Relaxed structures from a DFT study of Ir on In's site in InP (F-43m)

They can include metastable forms and reference structures, such as a clean host or a free molecule. Learned potentials proposed many of the starting structures, and made any amorphous part.

A periodic cell (In63IrP64), relaxed in r2SCAN+rVV10:
128
Lattice="-11.7714 0 11.7714 0 11.7714 11.7714 -11.7714 11.7714 0" pbc="T T T"
In -2.882 0.021 2.887
In -2.921 5.837 2.923
In -8.832 5.901 2.938
In -5.865 8.802 2.946
In -11.755 8.934 2.893
In -11.739 14.633 2.911
In -8.763 11.767 3.014
P -4.408 4.4 4.412
P -7.35 7.346 4.422
P -13.229 13.235 4.429
P -10.271 10.298 4.451
In -5.885 0.011 5.886
In -11.775 5.896 5.877
In -5.884 5.868 5.888
In -14.71 8.841 5.875
In -8.823 8.801 5.911
In -2.943 8.803 5.869
In -11.757 11.766 5.903
In -5.887 11.756 5.885
In -14.707 14.713 5.892
P -7.36 4.4 7.363
P -10.302 7.332 7.38
P -4.417 7.346 7.354
P -13.24 10.294 7.365
P -7.359 10.293 7.367
P -16.178 13.239 7.367
P -10.295 13.256 7.366
P -13.24 16.192 7.364
In -2.934 5.903 8.837
In -17.671 8.841 8.835
In -11.77 8.821 8.838
In -5.899 8.804 8.831
In -14.707 11.769 8.838
In -8.829 11.775 8.832
In -17.654 14.713 8.838
In -11.766 14.728 8.839
In -8.889 0.023 8.885
In -8.847 5.837 8.851
P -10.32 4.347 10.319
P -13.239 7.342 10.305
P -7.375 7.334 10.303
P -16.181 10.294 10.304
P -10.301 10.3 10.303
P -4.437 10.306 10.275
P -19.119 13.233 10.313
P -13.24 13.251 10.303
P -7.364 13.257 10.297
P -16.18 16.192 10.303
P -10.299 16.213 10.3
P -13.239 19.161 10.302
In -2.912 14.639 11.736
Ir -11.784 0.191 11.764
In -17.667 5.897 11.767
In -11.771 5.857 11.771
In -14.707 8.822 11.773
In -8.835 8.821 11.771
In -20.662 8.939 11.792
In -2.876 8.943 11.756
In -17.643 11.767 11.786
In -11.771 11.776 11.772
In -5.898 11.769 11.759
In -20.637 14.631 11.805
In -14.706 14.728 11.777
In -8.836 14.728 11.768
In -17.648 17.667 11.777
In -11.77 17.689 11.774
P -13.024 22.294 13.048
P -13.223 4.347 13.224
P -16.164 7.333 13.242
P -10.304 7.342 13.238
P -13.24 10.3 13.242
P -7.362 10.296 13.239
P -22.101 12.99 13.218
P -4.421 13.235 13.232
P -16.178 13.256 13.247
P -10.302 13.252 13.241
P -19.146 16.168 13.236
P -13.243 16.213 13.244
P -7.361 16.191 13.242
P -16.147 19.189 13.212
P -10.301 19.158 13.247
P -19.098 10.301 13.272
In -11.771 8.821 14.706
In -5.873 8.84 14.707
In -14.712 11.774 14.712
In -8.835 11.77 14.706
In -17.645 14.734 14.717
In -11.775 14.729 14.705
In -5.886 14.715 14.708
In -20.597 17.655 14.716
In -14.706 17.705 14.705
P -13.239 7.334 16.166
P -16.178 10.293 16.181
P -10.302 10.295 16.178
P -7.362 13.241 16.177
P -19.095 13.277 16.22
P -13.247 13.257 16.177
P -22.076 16.169 16.169
P -16.18 16.229 16.173
P -10.301 16.192 16.181
P -19.131 19.148 16.181
P -13.216 19.183 16.154
P -16.154 22.097 16.153
In -11.783 11.769 17.64
In -14.721 14.736 17.639
In -8.834 8.84 17.668
In -20.596 14.734 17.671
In -8.832 14.715 17.653
In -23.538 17.666 17.666
In -17.659 17.681 17.656
P -13.268 10.305 19.1
P -10.311 13.236 19.115
P -16.224 13.281 19.089
P -19.14 16.229 19.138
P -13.243 16.176 19.137
P -16.185 19.149 19.131
P -22.101 19.188 19.165
P -19.161 22.097 19.16
In -14.784 11.776 20.525
In -11.805 14.646 20.619
In -17.673 14.736 20.595
In -20.609 17.706 20.61
In -14.719 17.659 20.597
In -11.787 8.942 20.66
P -13.222 13.022 22.077
P -16.173 16.173 22.075
P -19.166 19.188 22.103
P -22.278 22.3 22.284

A periodic cell (In63IrP64, charge +2), relaxed in r2SCAN+rVV10:
128
Lattice="-11.7714 0 11.7714 0 11.7714 11.7714 -11.7714 11.7714 0" pbc="T T T"
In -2.929 2.929 0.04
In -5.884 5.886 0.003
In -8.842 8.846 0.031
In -2.93 0.033 2.928
In -0.038 2.93 2.927
In -8.824 5.884 2.949
In -11.742 8.845 2.93
In -8.841 11.738 2.929
In -5.896 2.955 2.952
In -2.953 5.899 2.953
In -5.878 8.826 2.95
P -4.415 4.417 4.414
P -7.359 7.363 4.412
P -10.308 10.308 4.422
P -13.241 13.238 4.421
In -5.886 0.004 5.885
In -8.821 2.955 5.878
In -2.951 2.955 5.893
In -11.77 5.886 5.888
In -5.887 5.892 5.885
In -0.004 5.887 5.883
In -14.711 8.832 5.892
In -8.822 8.827 5.892
In -2.951 8.826 5.878
In -11.773 11.774 5.907
In -5.886 11.772 5.886
In -8.834 14.712 5.891
P -7.357 4.417 7.357
P -10.307 7.362 7.356
P -4.414 7.362 7.358
P -13.245 10.3 7.362
P -7.36 10.312 7.358
P -16.185 13.238 7.356
P -10.301 13.247 7.362
P -13.237 16.188 7.358
In -8.842 0.033 8.842
In -11.733 2.93 8.843
In -5.877 2.955 8.82
In -14.708 5.889 8.835
In -8.819 5.899 8.818
In -2.949 5.884 8.822
In -17.65 8.832 8.832
In -11.771 8.836 8.833
In -5.895 8.826 8.82
In -0.031 8.846 8.841
In -2.931 11.736 8.841
In -14.71 11.775 8.832
In -8.836 11.775 8.834
In -11.773 14.713 8.834
In -5.892 14.711 8.834
In -8.832 17.652 8.831
P -10.303 4.427 10.303
P -13.243 7.364 10.299
P -7.358 7.361 10.306
P -16.18 10.3 10.297
P -10.302 10.303 10.302
P -4.426 10.307 10.307
P -19.12 13.238 10.302
P -13.242 13.244 10.301
P -7.364 13.246 10.301
P -16.184 16.189 10.306
P -10.3 16.184 10.298
P -13.237 19.127 10.306
In -8.843 2.93 11.733
In -2.931 8.846 11.74
Ir -11.773 0.007 11.77
In -11.771 5.91 11.771
In -5.888 5.887 11.768
In -14.709 8.836 11.771
In -8.834 8.836 11.771
In -17.634 11.774 11.769
In -11.772 11.775 11.771
In -5.91 11.773 11.773
In -14.709 14.713 11.77
In -8.835 14.713 11.772
In -11.772 17.64 11.771
P -22.224 13.087 13.089
P -13.086 22.226 13.086
P -13.24 4.428 13.239
P -16.186 7.362 13.236
P -10.299 7.364 13.244
P -19.119 10.308 13.235
P -13.241 10.304 13.241
P -7.364 10.3 13.246
P -16.18 13.247 13.242
P -10.302 13.244 13.241
P -4.424 13.238 13.241
P -19.152 16.163 13.244
P -13.244 16.185 13.244
P -7.36 16.188 13.236
P -10.307 19.126 13.236
P -16.166 19.151 13.245
In -8.834 5.89 14.708
In -11.772 8.836 14.709
In -5.893 8.833 14.71
In -14.708 11.775 14.707
In -8.834 11.775 14.71
In -17.652 14.712 14.709
In -11.771 14.713 14.708
In -14.712 17.653 14.711
P -13.236 7.362 16.185
P -16.184 10.312 16.183
P -10.298 10.3 16.181
P -19.15 13.248 16.164
P -13.242 13.247 16.18
P -7.359 13.238 16.186
P -22.071 16.163 16.161
P -16.188 16.187 16.187
P -10.307 16.188 16.184
P -19.129 19.125 16.185
P -13.246 19.149 16.166
P -16.164 22.068 16.163
In -8.832 8.832 17.65
In -11.77 11.774 17.635
In -14.71 14.711 17.652
In -17.657 17.658 17.657
P -13.236 10.307 19.119
P -10.303 13.238 19.121
P -19.127 16.186 19.127
P -22.068 19.15 19.148
P -16.185 19.125 19.129
P -19.149 22.068 19.15
P -16.165 13.248 19.15
P -13.245 16.163 19.153
P -16.162 16.162 22.071
P -19.148 19.149 22.069
P -13.091 13.088 22.223
P -22.229 22.228 22.228

A periodic cell (In63IrP64, charge -2), relaxed in r2SCAN+rVV10:
128
Lattice="-11.7714 0 11.7714 0 11.7714 11.7714 -11.7714 11.7714 0" pbc="T T T"
In -5.856 2.926 2.928
In -2.957 5.893 2.94
In -5.938 8.852 2.928
In -14.615 11.731 2.893
In -8.958 11.821 2.868
P -4.417 4.413 4.424
P -7.369 7.355 4.42
P -10.317 10.296 4.412
P -13.245 13.259 4.428
In -5.891 5.884 5.892
In -0.005 5.879 5.88
In -8.836 8.843 5.886
In -11.775 11.777 5.881
In -14.722 14.705 5.903
P -7.367 4.41 7.362
P -10.298 7.356 7.361
P -4.412 7.354 7.362
P -13.249 10.301 7.363
P -7.34 10.298 7.364
P -16.211 13.242 7.374
P -10.291 13.242 7.363
P -13.248 16.187 7.37
In -8.833 5.881 8.846
In -11.776 8.825 8.831
In -14.732 11.764 8.833
In -8.811 11.774 8.832
In -11.767 14.713 8.832
In -5.844 8.85 8.852
In -17.705 14.692 8.859
In -14.713 17.663 8.852
P -10.318 4.409 10.293
P -13.253 7.359 10.305
P -7.34 7.362 10.299
P -16.214 10.303 10.308
P -10.293 10.299 10.3
P -4.349 10.311 10.31
P -19.202 13.229 10.308
P -13.249 13.238 10.301
P -7.331 13.238 10.305
P -16.205 16.178 10.303
P -10.291 16.182 10.303
P -13.227 19.141 10.293
In -14.614 2.89 11.728
In -8.959 2.868 11.818
In -11.78 5.873 11.777
In -14.736 8.827 11.772
In -8.813 8.83 11.774
In -17.717 11.768 11.773
In -11.773 11.765 11.772
In -5.828 11.777 11.775
In -14.73 14.708 11.775
In -8.813 14.709 11.77
In -17.657 17.658 11.795
In -11.769 17.669 11.77
In -14.586 20.683 11.822
P -22.34 13.127 13.123
P -13.026 22.258 13.109
P -10.297 7.36 13.237
P -19.201 10.306 13.234
P -13.253 10.297 13.243
P -7.332 10.306 13.235
P -16.214 13.235 13.236
P -10.295 13.238 13.241
P -4.359 13.245 13.245
P -19.167 16.157 13.218
P -13.248 16.183 13.236
P -7.348 16.182 13.248
P -10.312 19.139 13.249
P -16.144 19.156 13.219
P -13.251 4.423 13.263
P -16.215 7.368 13.25
In -11.773 8.823 14.715
In -14.735 11.772 14.712
In -8.813 11.765 14.711
In -23.516 14.708 14.709
In -17.692 14.712 14.711
In -11.777 14.712 14.711
In -20.592 17.653 14.709
In -14.72 17.664 14.713
In -8.838 17.662 14.703
In -17.622 20.603 14.706
In -11.825 20.648 14.671
P -13.255 7.363 16.191
P -16.209 10.299 16.182
P -10.296 10.298 16.179
P -19.166 13.221 16.158
P -13.253 13.239 16.181
P -7.347 13.244 16.183
P -22.06 16.196 16.194
P -16.196 16.177 16.172
P -10.302 16.182 16.183
P -19.111 19.132 16.165
P -13.244 19.131 16.181
P -16.158 22.086 16.17
In -20.586 20.591 17.646
In -14.72 8.846 17.666
In -17.66 11.795 17.66
In -11.774 11.769 17.662
In -20.59 14.715 17.652
In -14.726 14.718 17.661
In -8.838 14.7 17.661
In -17.654 17.659 17.651
In -11.778 17.657 17.657
In -14.72 20.597 17.651
In -17.653 23.526 17.652
P -13.231 10.294 19.136
P -10.316 13.248 19.133
P -19.109 16.173 19.128
P -13.248 16.183 19.129
P -22.052 19.103 19.101
P -16.191 19.132 19.13
P -19.142 22.075 19.128
P -16.147 13.222 19.155
In -8.915 11.715 20.628
In -17.624 14.713 20.6
In -11.829 14.67 20.643
In -20.585 17.651 20.592
In -14.723 17.651 20.598
In -23.489 20.596 20.59
In -17.679 20.595 20.596
In -14.587 11.825 20.681
P -16.159 16.17 22.087
P -19.141 19.13 22.077
P -22.222 22.136 22.136
P -13.021 13.105 22.258
In -17.655 17.65 23.528
In -20.684 20.633 23.487
Ir -23.464 23.499 23.505

A periodic cell (In63IrP64, charge -1, atomic moments summing to 0.6 μB), relaxed in r2SCAN+rVV10:
128
Lattice="-11.7714 0 11.7714 0 11.7714 11.7714 -11.7714 11.7714 0" pbc="T T T"
In -5.894 2.956 2.941
In -8.842 5.921 2.931
In -2.943 5.874 2.94
In -11.8 8.912 2.892
In -14.695 11.764 2.93
In -11.756 14.662 2.911
P -4.424 4.421 4.422
P -7.363 7.372 4.418
P -10.306 10.322 4.411
P -13.254 13.253 4.422
In -5.883 0.001 5.884
In -2.944 2.956 5.895
In -5.894 5.894 5.891
In -14.712 8.829 5.885
In -8.843 8.843 5.884
In -11.778 11.786 5.885
P -7.362 4.415 7.361
P -10.303 7.356 7.364
P -4.418 7.369 7.359
P -13.242 10.301 7.36
P -7.358 10.311 7.357
P -16.188 13.248 7.36
P -10.3 13.257 7.358
P -13.245 16.204 7.366
In -8.843 5.869 8.841
In -2.932 5.92 8.842
In -11.774 8.829 8.835
In -5.884 8.84 8.838
In -14.716 11.774 8.829
In -8.829 11.784 8.829
In -17.659 14.72 8.839
In -11.769 14.73 8.831
P -10.308 4.384 10.31
P -13.239 7.349 10.307
P -7.362 7.354 10.301
P -16.185 10.297 10.298
P -10.3 10.306 10.301
P -4.408 10.32 10.304
P -19.136 13.239 10.293
P -13.241 13.25 10.298
P -7.356 13.255 10.299
P -16.181 16.204 10.3
P -10.298 16.208 10.298
P -13.236 19.176 10.304
In -17.652 5.887 11.763
In -11.778 5.86 11.777
In -14.716 8.825 11.772
In -8.832 8.828 11.772
In -2.883 8.918 11.801
In -17.661 11.776 11.767
In -11.772 11.778 11.773
In -5.882 11.786 11.777
In -20.662 14.634 11.797
In -14.71 14.728 11.77
In -8.829 14.731 11.767
In -2.895 14.652 11.756
In -17.659 17.662 11.782
In -11.767 17.696 11.766
Ir -11.751 23.498 11.755
P -22.261 13.084 13.1
P -13.117 22.274 13.129
P -13.245 4.39 13.249
P -10.306 7.35 13.237
P -16.187 7.356 13.246
P -19.135 10.314 13.243
P -13.243 10.3 13.241
P -7.358 10.301 13.241
P -10.295 13.25 13.239
P -16.183 13.25 13.237
P -19.153 16.161 13.226
P -13.235 16.206 13.235
P -7.366 16.205 13.244
P -16.163 19.162 13.227
P -10.306 19.174 13.236
P -4.415 13.251 13.256
In -8.834 5.874 14.707
In -17.664 8.839 14.709
In -11.773 8.824 14.712
In -5.883 8.829 14.711
In -20.66 11.808 14.657
In -14.714 11.779 14.712
In -8.827 11.775 14.713
In -17.661 14.722 14.712
In -11.77 14.727 14.708
In -14.708 17.681 14.709
P -13.248 7.355 16.183
P -16.189 10.31 16.187
P -10.297 10.296 16.179
P -19.147 13.242 16.164
P -13.236 13.248 16.181
P -7.359 13.248 16.187
P -22.077 16.175 16.173
P -16.175 16.191 16.178
P -10.301 16.204 16.178
P -19.13 19.12 16.173
P -13.229 19.158 16.169
P -16.183 22.069 16.183
In -17.65 17.662 17.649
In -20.593 20.595 17.648
In -11.767 5.89 17.654
In -14.711 8.838 17.659
In -17.656 11.791 17.658
In -11.765 11.774 17.657
In -20.595 14.725 17.651
In -14.709 14.72 17.661
In -8.838 14.722 17.654
In -11.781 17.661 17.66
P -13.241 10.311 19.129
P -16.161 13.241 19.149
P -10.291 13.239 19.128
P -19.124 16.197 19.126
P -22.072 19.146 19.13
P -16.173 19.117 19.131
P -19.125 22.064 19.124
P -13.226 16.161 19.15
In -11.739 8.888 20.624
In -17.648 14.725 20.596
In -14.706 17.641 20.604
In -20.594 17.677 20.593
In -17.65 20.593 20.592
In -20.616 23.514 20.611
In -14.65 11.805 20.655
In -11.79 14.637 20.654
P -16.165 16.165 22.082
P -19.133 19.148 22.075
P -13.081 13.078 22.248
P -22.175 22.21 22.164
In -20.634 20.664 23.51

A periodic cell (In63IrP64, charge +1, atomic moments summing to 0.6 μB), relaxed in r2SCAN+rVV10:
128
Lattice="-11.7714 0 11.7714 0 11.7714 11.7714 -11.7714 11.7714 0" pbc="T T T"
In -8.862 8.878 0.026
In -2.909 0.017 2.91
In -8.826 5.886 2.946
In -2.938 5.861 2.94
In -5.873 8.809 2.948
In -11.75 8.868 2.923
In -8.831 11.759 2.941
In -11.774 14.667 2.918
P -4.412 4.4 4.414
P -7.353 7.349 4.419
P -10.289 10.3 4.43
P -13.235 13.23 4.422
In -5.885 -0.001 5.885
In -5.884 5.872 5.888
In -14.709 8.834 5.887
In -8.823 8.809 5.9
In -2.945 8.811 5.876
In -11.764 11.765 5.903
In -5.887 11.766 5.885
In -14.713 14.714 5.894
In -8.829 14.715 5.895
In -11.769 17.657 5.89
P -7.358 4.399 7.359
P -10.303 7.34 7.367
P -4.415 7.35 7.356
P -13.239 10.295 7.366
P -7.356 10.296 7.36
P -16.183 13.234 7.359
P -10.297 13.243 7.365
P -13.236 16.186 7.362
In -14.714 5.885 8.827
In -8.831 5.862 8.833
In -2.943 5.887 8.828
In -17.657 8.835 8.833
In -11.77 8.82 8.835
In -5.895 8.811 8.826
In -14.709 11.768 8.835
In -8.831 11.766 8.832
In -2.942 11.763 8.83
In -17.649 14.715 8.829
In -11.769 14.713 8.836
In -5.896 14.716 8.827
In -8.837 17.671 8.837
In -8.862 0.024 8.861
In -0.024 8.879 8.863
P -10.309 4.385 10.308
P -13.24 7.345 10.302
P -7.365 7.342 10.303
P -16.178 10.295 10.304
P -10.301 10.294 10.301
P -4.425 10.302 10.291
P -19.119 13.233 10.307
P -13.24 13.241 10.303
P -7.363 13.244 10.298
P -16.18 16.186 10.306
P -10.302 16.192 10.303
P -13.241 19.137 10.303
Ir -11.786 0.033 11.784
In -11.771 5.875 11.77
In -14.707 8.821 11.772
In -8.834 8.821 11.77
In -2.921 8.867 11.751
In -17.64 11.766 11.778
In -11.771 11.767 11.771
In -5.901 11.765 11.765
In -20.613 14.68 11.765
In -14.707 14.714 11.774
In -8.836 14.714 11.77
In -2.92 14.67 11.772
In -17.653 17.657 11.771
In -11.771 17.663 11.772
In -5.89 17.658 11.77
P -22.175 13.072 13.11
P -13.082 22.207 13.083
P -13.232 4.383 13.232
P -16.176 7.341 13.239
P -10.303 7.346 13.239
P -13.241 10.295 13.241
P -7.365 10.295 13.238
P -16.178 13.244 13.245
P -10.303 13.241 13.24
P -4.419 13.231 13.234
P -19.139 16.169 13.245
P -13.24 16.192 13.24
P -7.36 16.185 13.238
P -10.302 19.136 13.244
P -16.168 19.154 13.238
P -19.114 10.302 13.254
In -8.83 5.883 14.711
In -11.772 8.821 14.707
In -5.887 8.834 14.708
In -14.711 11.767 14.711
In -8.834 11.768 14.708
In -17.648 14.716 14.713
In -11.773 14.714 14.707
In -5.89 14.713 14.713
In -14.707 17.669 14.705
P -13.239 7.342 16.177
P -16.184 10.297 16.186
P -10.303 10.295 16.177
P -13.245 13.244 16.178
P -7.358 13.234 16.183
P -19.135 13.25 16.179
P -22.071 16.162 16.167
P -16.183 16.202 16.179
P -10.305 16.186 16.182
P -19.13 19.131 16.182
P -13.238 19.155 16.166
P -16.162 22.073 16.16
In -11.777 11.767 17.639
In -14.716 14.718 17.644
In -8.828 14.715 17.649
In -8.833 8.834 17.654
In -17.658 17.664 17.655
In -11.772 17.658 17.653
P -13.251 10.305 19.117
P -10.308 13.234 19.119
P -16.18 13.252 19.132
P -19.134 16.202 19.132
P -13.248 16.169 19.137
P -16.187 19.133 19.128
P -22.08 19.164 19.154
P -19.155 22.075 19.153
In -11.769 14.681 20.611
P -16.169 16.164 22.069
P -19.155 19.163 22.081
P -13.115 13.078 22.174
P -22.24 22.245 22.244

A periodic cell (In26IrP27, charge +2), relaxed in HSE06:
54
Lattice="-8.8286 0 8.8286 0 8.8286 8.8286 -8.8286 8.8286 0" pbc="T T T"
In -5.881 5.883 0.041
In -2.933 2.927 0.057
In -0.049 2.93 2.935
In -5.883 2.954 2.949
In -8.791 5.883 2.946
In -5.893 8.793 2.933
In -2.95 0.035 2.951
In -2.954 5.883 2.957
P -4.413 4.403 4.417
P -7.363 7.358 4.425
P -10.295 10.28 4.431
In -5.876 0.035 5.881
In -8.775 2.926 5.9
In -2.944 2.954 5.882
In -11.756 5.874 5.9
In -5.875 5.883 5.872
In -0.037 5.886 5.886
In -8.828 8.821 5.908
In -2.933 8.791 5.898
In -5.894 11.754 5.898
P -7.357 4.421 7.362
P -10.295 7.343 7.36
P -4.428 7.356 7.365
P -13.221 10.28 7.362
P -7.359 10.287 7.362
P -10.289 13.225 7.368
In -5.891 2.93 8.776
In -8.826 5.897 8.831
In -2.945 5.885 8.788
In -11.746 8.82 8.829
In -5.908 8.82 8.832
In -8.828 11.748 8.83
Ir -8.823 17.601 8.834
P -16.351 10.136 10.13
P -10.171 16.316 10.171
P -10.295 4.422 10.301
P -7.356 7.342 10.303
P -13.227 7.356 10.295
P -10.294 10.287 10.3
P -4.431 10.28 10.301
P -13.243 13.22 10.305
P -7.365 13.225 10.293
In -5.895 5.875 11.762
In -8.826 8.82 11.752
In -11.758 11.754 11.764
P -10.291 7.357 13.235
P -13.24 10.305 13.245
P -7.357 10.279 13.23
P -16.18 13.22 13.243
P -13.239 16.152 13.246
P -10.3 13.218 13.25
P -13.235 13.218 16.185
P -16.31 16.315 16.318
P -10.127 10.128 16.363

A periodic cell (In26IrP27), relaxed in HSE06:
54
Lattice="-8.8286 0 8.8286 0 8.8286 8.8286 -8.8286 8.8286 0" pbc="T T T"
In -2.896 0.032 2.899
In -2.919 5.826 2.923
In -8.82 5.976 2.902
In -8.794 11.699 2.924
In -5.825 8.801 3.009
P -4.412 4.391 4.416
P -10.286 10.288 4.435
P -7.333 7.338 4.452
In -3 8.814 5.823
In -5.933 0.032 5.929
In -5.902 5.826 5.912
In -8.815 8.818 5.906
In -11.762 11.78 5.897
P -4.439 7.347 7.338
P -7.377 4.335 7.375
P -10.292 7.335 7.367
P -13.226 10.287 7.372
P -7.358 10.315 7.362
P -10.296 13.267 7.358
Ir -8.832 0.179 8.826
In -8.829 5.849 8.828
In -14.763 5.978 8.84
In -2.889 5.982 8.817
In -11.755 8.818 8.842
In -5.902 8.82 8.818
In -2.925 11.705 8.787
In -8.825 11.8 8.831
In -14.741 11.695 8.862
P -10.084 16.403 10.106
P -10.28 4.335 10.282
P -13.21 7.34 10.324
P -7.364 7.336 10.292
P -16.215 10.022 10.281
P -10.297 10.316 10.297
P -4.425 10.289 10.286
P -13.233 13.265 10.271
P -7.355 13.267 10.306
In -8.839 8.821 11.752
In -11.766 11.806 11.761
In -5.892 11.777 11.762
In -14.71 14.716 11.773
P -10.317 7.345 13.212
P -13.245 10.35 13.242
P -7.37 10.29 13.227
P -10.284 13.271 13.228
P -13.243 16.213 13.243
P -16.208 13.267 13.253
In -8.87 11.709 14.722
In -14.722 11.806 14.722
In -11.778 14.717 14.711
In -8.838 5.98 14.761
P -10.275 10.058 16.198
P -13.257 13.27 16.209
P -16.387 16.404 16.395

A periodic cell (In26IrP27, charge -1, net moment 1 μB), relaxed in HSE06:
54
Lattice="-8.8286 0 8.8286 0 8.8286 8.8286 -8.8286 8.8286 0" pbc="T T T"
In -2.928 5.855 2.926
In -11.673 8.824 2.857
P -4.408 4.389 4.413
P -7.335 7.333 4.42
P -10.274 10.29 4.408
In -5.887 5.855 5.901
In -8.81 8.814 5.881
In -11.772 11.748 5.885
P -4.4 7.341 7.344
P -10.299 13.228 7.344
P -7.363 4.366 7.364
P -10.294 7.346 7.358
P -13.254 10.285 7.374
P -7.345 10.299 7.351
Ir -8.833 0.124 8.818
In -8.824 5.863 8.825
In -11.776 8.813 8.839
In -5.872 8.817 8.813
In -8.822 11.777 8.827
In -11.695 14.774 8.833
In -14.754 11.72 8.882
P -10.054 16.328 10.09
P -16.257 10.103 10.239
P -10.283 4.366 10.288
P -13.242 7.337 10.312
P -7.351 7.347 10.293
P -10.301 10.298 10.3
P -4.391 10.287 10.278
P -7.343 13.227 10.309
P -13.229 13.265 10.281
In -17.596 11.727 11.737
In -8.83 14.763 11.719
In -14.709 8.845 11.778
In -8.835 8.816 11.77
In -5.876 11.746 11.767
In -11.776 11.791 11.771
In -14.693 14.724 11.78
P -10.307 7.337 13.237
P -13.238 10.311 13.238
P -7.372 10.29 13.248
P -16.186 13.263 13.249
P -10.293 13.267 13.227
P -13.237 16.242 13.238
In -11.767 8.851 14.699
In -8.884 11.736 14.733
In -14.7 11.791 14.706
In -11.783 14.724 14.698
In -5.973 8.821 14.794
In -17.642 14.769 14.765
P -10.23 10.133 16.23
P -13.248 13.267 16.194
P -16.407 16.328 16.405
In -11.731 11.73 17.593
In -14.774 14.769 17.645

A periodic cell (In26IrP27, charge -2), relaxed in HSE06:
54
Lattice="-8.8286 0 8.8286 0 8.8286 8.8286 -8.8286 8.8286 0" pbc="T T T"
P -4.407 4.409 4.404
P -7.344 7.346 4.382
P -10.266 10.313 4.374
In -5.875 5.905 5.885
In -8.808 8.831 5.85
In -11.787 11.733 5.867
P -10.301 7.379 7.346
P -4.361 7.352 7.342
P -7.331 10.298 7.338
P -10.308 13.202 7.33
P -7.355 4.419 7.353
P -13.288 10.307 7.376
Ir -8.811 0.065 8.83
In -8.821 5.905 8.821
In -11.803 8.831 8.831
In -5.838 8.832 8.806
In -8.822 11.765 8.819
In -11.68 14.75 8.845
In -5.964 14.75 8.786
In -14.775 11.771 8.903
P -10.03 16.277 10.065
P -16.309 10.184 10.193
P -10.287 4.418 10.289
P -13.283 7.354 10.294
P -7.338 7.381 10.295
P -10.31 10.298 10.302
P -4.356 10.308 10.267
P -7.336 13.205 10.305
P -13.227 13.28 10.293
In -11.629 17.634 11.643
In -11.771 5.907 11.749
In -14.768 8.907 11.721
In -17.572 11.781 11.718
In -8.844 14.737 11.705
In -8.834 8.832 11.788
In -5.862 11.735 11.77
In -11.789 11.792 11.785
In -14.677 14.752 11.785
P -13.232 10.286 13.236
P -16.16 13.279 13.242
P -10.305 13.277 13.232
P -13.233 16.289 13.237
P -10.301 7.347 13.256
P -7.377 10.312 13.268
In -14.677 11.79 14.687
In -11.793 14.747 14.686
In -11.699 8.912 14.751
In -8.905 11.774 14.759
In -17.632 14.737 14.76
In -14.843 17.633 14.825
P -13.239 13.275 16.181
P -10.15 10.169 16.293
P -16.443 16.275 16.4
In -11.69 11.763 17.563

A periodic cell (In26IrP27, charge +1, net moment 1 μB), relaxed in HSE06:
54
Lattice="-8.8286 0 8.8286 0 8.8286 8.8286 -8.8286 8.8286 0" pbc="T T T"
In -2.924 0.051 2.925
In -5.887 2.956 2.938
In -8.797 5.934 2.927
In -2.934 5.863 2.939
In -8.837 11.738 2.929
In -5.867 8.803 2.964
P -4.41 4.403 4.412
P -7.346 7.356 4.442
P -10.288 10.294 4.433
In -5.897 0.053 5.896
In -2.938 2.96 5.888
In -11.766 5.888 5.888
In -5.885 5.859 5.891
In -8.821 8.827 5.907
In -2.959 8.813 5.867
P -4.435 7.363 7.35
P -7.368 4.388 7.365
P -10.293 7.343 7.361
P -13.219 10.291 7.367
P -7.356 10.31 7.358
P -10.29 13.25 7.361
Ir -8.826 0.038 8.829
In -8.829 5.877 8.829
In -2.919 5.938 8.793
In -11.746 8.825 8.835
In -5.906 8.829 8.823
In -14.728 11.738 8.81
In -2.929 11.739 8.829
In -8.825 11.779 8.829
In -14.733 5.935 8.857
P -10.136 16.351 10.15
P -16.28 10.091 10.201
P -10.29 4.382 10.29
P -7.359 7.344 10.294
P -13.217 7.357 10.309
P -10.298 10.313 10.299
P -4.426 10.295 10.288
P -13.234 13.25 10.284
P -7.358 13.251 10.297
In -8.833 8.828 11.746
In -5.887 5.887 11.764
In -11.767 11.785 11.767
P -10.303 7.363 13.223
P -13.244 10.32 13.241
P -7.367 10.293 13.224
P -16.193 13.251 13.248
P -10.289 13.254 13.233
P -13.24 16.191 13.241
In -8.854 5.938 14.733
In -8.822 11.743 14.72
In -14.718 11.784 14.719
P -13.249 13.254 16.194
P -10.196 10.107 16.276
P -16.333 16.356 16.344

A periodic cell (In26IrP27, charge -4), relaxed in HSE06:
54
Lattice="-8.8286 0 8.8286 0 8.8286 8.8286 -8.8286 8.8286 0" pbc="T T T"
P -4.423 4.434 4.406
P -7.363 7.368 4.369
P -10.32 10.305 4.389
In -8.837 8.829 5.849
In -2.938 2.962 5.892
In -5.917 5.913 5.893
P -7.354 4.359 7.343
P -13.268 10.306 7.342
P -7.36 10.307 7.347
P -10.302 7.341 7.354
P -4.39 7.359 7.353
P -10.306 13.29 7.355
In -8.837 5.821 8.82
In -11.804 8.83 8.821
In -5.869 8.829 8.823
In -8.835 11.812 8.823
Ir -8.854 17.523 8.81
In -14.815 11.658 8.94
In -11.721 14.783 8.917
P -16.43 10.05 10.058
P -10.207 16.347 10.184
P -10.315 4.359 10.302
P -7.369 7.337 10.29
P -13.286 7.368 10.293
P -10.309 10.308 10.299
P -4.402 10.307 10.3
P -13.265 13.22 10.269
P -7.366 13.296 10.289
In -11.762 5.913 11.741
In -14.816 8.973 11.667
In -17.55 11.657 11.672
In -5.909 11.791 11.746
In -8.93 14.798 11.697
In -11.756 17.585 11.738
In -8.834 8.829 11.792
In -11.808 11.794 11.802
In -14.725 14.658 11.765
P -13.248 10.265 13.238
P -16.223 13.222 13.222
P -10.275 13.228 13.247
P -13.254 16.129 13.236
P -10.305 7.36 13.269
P -7.355 10.307 13.256
In -14.688 11.794 14.674
In -11.778 14.66 14.707
In -14.75 17.586 14.735
In -11.691 8.949 14.797
In -8.953 11.668 14.796
In -17.572 14.787 14.771
P -13.242 13.228 16.208
P -16.307 16.35 16.285
P -10.094 10.066 16.393
In -11.691 11.67 17.531
In -14.787 14.797 17.553
